Relaxed structures: Sr2NiWO6

The Ni and W atoms of Sr2NiWO6 were arranged in different patterns on the sites that they share. All patterns used one cell of 20 atoms with 4 of these sites, and the atoms and the lattice relaxed.

Sr2NiWO6 (P4/mcc), spin-polarized, not the ground state, unstable to distortion according to a learned potential, relaxed in PBEsol (Quantum ESPRESSO):
{"group": "P4/mcc", "cell": {"a": 5.468, "c": 8.013}, "sites": [["Ni", "2b", 0, 0, 0], ["O", "2a", 0, 0, 0.25], ["O", "2c", 0.5, 0.5, 0.25], ["O", "8m", 0.2196, 0.2969, 0], ["Sr", "4f", 0, 0.5, 0.25], ["W", "2d", 0.5, 0.5, 0]]}

Sr2NiWO6 (P4/mbm), spin-polarized, unstable to distortion according to a learned potential, relaxed in PBEsol (Quantum ESPRESSO):
{"group": "P4/mbm", "cell": {"a": 5.468, "c": 8.025}, "sites": [["Ni", "2a", 0, 0, 0], ["O", "4e", 0, 0, 0.2655], ["O", "4g", 0.2483, 0.2517, 0], ["O", "4h", 0.2093, 0.7093, 0.5], ["Sr", "4f", 0, 0.5, 0.2053], ["W", "2b", 0, 0, 0.5]]}
